CuGeSbSe (R3m)

This crystal was modelled from CuGeAsSe (R3m) by replacing As by Sb.

Method
The geometry is from r2SCAN (VASP, 500 eV cutoff) under symmetry constraints. Values from PBEsol (VASP) and the machine-learned potential MACE-MPA-0 follow a separate relaxation.

Computing times, on virtual CPUs of a shared Intel Xeon server
Method | k-points | One run
r2SCAN (VASP) | 12×12×12 | not given
r2SCAN (GPAW) | 12×12×12 | 6.2 min on 8 CPUs
PBEsol (VASP) | 12×12×12 | not given
OFR2 (VASP) | 12×12×12 | not given
HSE06 (VASP) | 10×10×10 | not given
MACE-MPA-0 | n/a | under 1 s on 1 CPU
One run is the wall time to compute the 4-atom cell from scratch, at fixed geometry with those k-points, plus any analysis of its bands, orbitals and charges, which differs between methods. HSE06 (VASP) takes its exact exchange from every second k-point along each axis.

The density of states is a broadened average over interpolated bands, and can be 20% or more from the value at the Fermi level itself.

Structure
{"space_group": "R3m (No. 160, hexagonal axes)", "abc_angstrom": [4.106, 4.106, 20.106], "angles": [90, 90, 120], "sites": [["Cu", "3a", 0, 0, 0.9944], ["Ge", "3a", 0, 0, 0.5156], ["Sb", "3a", 0, 0, 0.1224], ["Se", "3a", 0, 0, 0.6343]]}

Properties
Formation energy (eV/atom): r2SCAN gives −0.131, PBEsol gives −0.073, MACE-MPA-0 gives −0.114
Volume per atom (Å³): r2SCAN gives 24.46, PBEsol gives 23.99, MACE-MPA-0 gives 25.29
Bulk modulus (GPa): MACE-MPA-0 gives 49
Density of states at E_F (states/eV per atom): r2SCAN gives 0.10, PBEsol gives 0.13

It has no band gap in r2SCAN, and the states at the Fermi level are mainly Cu d and Se p.

Stability
At 0 K, MACE-MPA-0 finds no imaginary vibration in a supercell of 16 atoms.